Relaxed structures: MoSSe

Sheets with different numbers of (0001) layers were taken from layered MoSSe, stacked as in the bulk. Each sheet stands free in vacuum, and its atoms and in-plane lattice relaxed.

A sheet of MoSSe (P63mc), 3 layers, relaxed in PBE+D3(BJ) (GPAW):
9
Lattice="3.2116 0 0 -1.6058 2.7813 0 0 0 28.6128" pbc="T T F"
S 1.606 0.927 6.465
Mo 0 1.854 8
Se 1.606 0.927 9.71
S 0 1.854 12.684
Mo 1.606 0.927 14.217
Se 0 1.854 15.926
S 1.606 0.927 18.9
Mo 0 1.854 20.434
Se 1.606 0.927 22.144
